Relaxed structures: Zr2Ag

In Zr2Ag, every Zr atom was replaced by Ti or Hf. Each began in the structure of Zr2Ag, and the atoms and the lattice relaxed within its symmetry.

Ti2Ag (I4/mmm), relaxed in LDA (our DFT code):
{"group": "I4/mmm", "cell": {"a": 2.838, "c": 11.912}, "sites": [["Ag", "2a", 0, 0, 0], ["Ti", "4e", 0, 0, 0.3283]]}

Ti2Ag (I4/mmm), held on the lattice of Zr2Ag, relaxed in LDA (our DFT code):
{"group": "I4/mmm", "cell": {"a": 3.179, "c": 11.852}, "sites": [["Ag", "2a", 0, 0, 0], ["Ti", "4e", 0, 0, 0.3268]]}

Ti2Ag (I4/mmm), held on the lattice of Zr2Ag, relaxed in PBE (Quantum ESPRESSO):
{"group": "I4/mmm", "cell": {"a": 3.263, "c": 12.104}, "sites": [["Ag", "2a", 0, 0, 0], ["Ti", "4e", 0, 0, 0.3251]]}
